Trigonal Sc2InAl2N5 from first principles

The starting structure is that of ScN (Fm-3m), with 2/5 of the Sc replaced by Al and 1/5 of the Sc replaced by In in one ordered arrangement.

How was it computed?
PBE: plane-wave DFT (VASP), gave the structure
PET-MAD-S 1.6: machine-learned potential, relaxed for itself

Computing times, on virtual CPUs of a shared server
Method | k-points | One run
PBE (VASP) | 9×9×9 | 2.4 min on 2 CPUs
PET-MAD-S 1.6 | n/a | under 1 s on 1 CPU
One run is the wall time to compute the 10-atom cell from scratch, at fixed geometry with those k-points, plus any analysis of its bands, orbitals and charges, which differs between methods.

In PBE, the valence edge lies off the points of symmetry and was only roughly located, which at times puts the hole mass 10% or more off.

Where are the atoms?
{"space_group": "R-3m (No. 166, hexagonal axes)", "abc_angstrom": [3.104, 3.104, 38.1], "angles": [90, 90, 120], "sites": [["N", "6c", 0, 0, 0.0972], ["N", "3b", 0, 0, 0.5], ["N", "6c", 0, 0, 0.2949], ["Al", "6c", 0, 0, 0.4009], ["Sc", "6c", 0, 0, 0.2014], ["In", "3a", 0, 0, 0]]}

Sc has 6 N at 2.23 Å; Al has 6 N at 2.11 to 2.12 Å; In has 6 N at 2.31 Å.

What does the calculation predict?
Band gap (eV): PBE gives 0.90
Formation energy (eV/atom): PBE gives −1.099, PET-MAD-S 1.6 gives −1.389
Volume per atom (Å³): PBE gives 10.60, PET-MAD-S 1.6 gives 10.31
Bulk modulus (GPa): PET-MAD-S 1.6 gives 221
Harmonic-mean electron mass (m_e): PBE gives 0.422
Harmonic-mean hole mass (m_e): PBE gives 0.62

In PBE the gap is indirect; the valence edge is mainly N p; the conduction edge is mainly Sc d.

What is known of its stability?
At 0 K, PET-MAD-S 1.6 finds no imaginary vibration in a supercell of 40 atoms.